Monoclinic Mg2Cu4SiGeS6Se2 from first principles

Mg2Cu4SiGeS6Se2 was derived from MgCu2SiS3Se (Cm) by replacing 50% of the Si by Ge in an ordered pattern.

Method
We optimised the atoms and lattice with plane-wave HSE06 in VASP, keeping the symmetry. For comparison we relaxed it with r2SCAN (VASP) and the machine-learned potential SevenNet-0.

Computing times, on virtual CPUs of a shared Intel Xeon server
Method | k-points | One run
HSE06 (VASP) | 3×3×2 | not given
r2SCAN (VASP) | 4×4×3 | not given
rSCAN (GPAW) | 4×4×3 | 7.4 min on 6 CPUs
TASK (GPAW) | 4×4×3 | 7.9 min on 4 CPUs
SCAN0 (VASP) | 2×2×2 | not given
SevenNet-0 | n/a | under 1 s on 1 CPU
One run is the wall time to compute the 16-atom cell from scratch, at fixed geometry with those k-points, plus any analysis of its bands, orbitals and charges, which differs between methods. Semilocal runs correct the energies, forces and stresses of HSE06 (VASP) for a coarse k-mesh, and a single run's time leaves them out.

The formation energy's elemental references include the S8 molecule. The HSE06 k-mesh is coarse, which can put its gap about 0.05 eV off.

Structure
data_Mg2Cu4SiGeS6Se2
_symmetry_space_group_name_H-M 'Cm'
_symmetry_Int_Tables_number 8
_cell_length_a 10.566
_cell_length_b 7.756
_cell_length_c 7.784
_cell_angle_alpha 90
_cell_angle_beta 90.5
_cell_angle_gamma 90
loop_
_atom_site_label
_atom_site_fract_x
_atom_site_fract_y
_atom_site_fract_z
Mg1 0.7635 0 0.2553
Mg2 0.2622 0 0.7556
Ge1 0.7584 0 0.7431
Si1 0.258 0 0.243
S1 0.6319 0 0.5123
S2 0.1358 0 0.022
S3 0.3791 0.2223 0.2473
S4 0.3859 0.27 0.7478
Cu1 0.0001 0.2634 0.4976
Cu2 0.0005 0.2362 0.0025
Se1 0.6252 0 0.9833
Se2 0.1288 0 0.4754

Properties
Method | Band gap (eV) | Formation energy (eV/atom) | Volume per atom (Å³) | Bulk modulus (GPa)
HSE06 | 2.13 | −0.748 | 19.93 | n/a
r2SCAN | 1.19 | −0.747 | 19.66 | n/a
SevenNet-0 | n/a | −0.615 | 20.15 | 67

In HSE06 the gap is direct in this ordered cell; the valence edge is mainly Cu d and S p. SCAN0 typically makes a semiconductor's gap 0.7 eV too wide. The hybrid SCAN0 in the program VASP disagrees on the band gap, giving 3.02 eV.

Stability
At 0 K, SevenNet-0 finds no imaginary vibration in a supercell of 64 atoms.